Monoclinic TeSePtS6 from first principles

TeSePtS6 was modelled from Te2PtS6 (C2/m) by replacing 50% of the Te by Se in an ordered pattern.

VASP relaxed the cell in HSE06+D3, with PBE PAW potentials (S, Se, Te_GW, Pt), a 450 eV cutoff, Gaussian smearing of 0.02 eV, 25% exact exchange screened at 0.2 1/Å, and energies, forces and stresses corrected to twice the k-points along each axis by r2SCAN's change. A copy was also relaxed with r2SCAN+D3(BJ) (VASP).

Computing times, on virtual CPUs of a shared Intel Xeon server
Method | k-points | One run
HSE06+D3 (VASP) | 4×4×4 | 15 min on 16 CPUs
r2SCAN+D3(BJ) (VASP) | 7×7×7 | 4.6 min on 2 CPUs
r2SCAN (VASP) | 7×7×7 | 7.1 min on 2 CPUs
One run is the wall time to compute the 9-atom cell from scratch, at fixed geometry with those k-points, plus any analysis of its bands, orbitals and charges, which differs between methods. Semilocal runs correct the energies, forces and stresses of HSE06+D3 (VASP) for a coarse k-mesh, and a single run's time leaves them out.

A machine-learned potential finds that this structure, once disturbed, distorts and gains at least 10 meV per atom. Spin-orbit coupling is left out of the properties listed below, though the crystal holds Pt and Te. The formation energy's elemental references include the S8 molecule. HSE06+D3 (VASP): In tests on layered crystals, this functional mostly had a layer's own lattice within 1%, but put the layers 2 to 3% too far apart. The HSE06+D3 k-mesh is coarse, which can put its gap about 0.05 eV off.

The crystal is monoclinic (Cm). Its primitive cell in JSON:
{"lattice_angstrom": [[-3.5432, 0.0, 0.0], [1.7716, 2.4414, -5.4655], [1.7716, -8.4147, -5.1519]], "species": ["S", "S", "S", "S", "S", "S", "Se", "Te", "Pt"], "fractional": [[0.9806, 0.7491, 0.2121], [0.0308, 0.2561, 0.8055], [0.6875, 0.7592, 0.6159], [0.3001, 0.2357, 0.3644], [0.6422, 0.1842, 0.1001], [0.3566, 0.8046, 0.9086], [0.6489, 0.9839, 0.314], [0.3533, 0.0322, 0.6744], [0.0, 0.995, 0.0049]]}

At 0 K, the machine-learned potential PET-MAD-S 1.6+D3(BJ) finds it unstable, with imaginary vibration at the zone centre (down to 137i cm⁻¹).

Property | Method and value
Band gap (eV) | HSE06+D3 gives 1.16, r2SCAN+D3(BJ) gives 0.44
Formation energy (eV/atom) | r2SCAN+D3(BJ) gives −0.057
Volume per atom (Å³) | HSE06+D3 gives 23.06, r2SCAN+D3(BJ) gives 22.01
Harmonic-mean electron mass (m_e) | r2SCAN+D3(BJ) gives 0.562

In HSE06+D3 the gap is indirect. AK13 in the program VASP disagrees on the harmonic-mean electron mass, giving 0.974 m_e.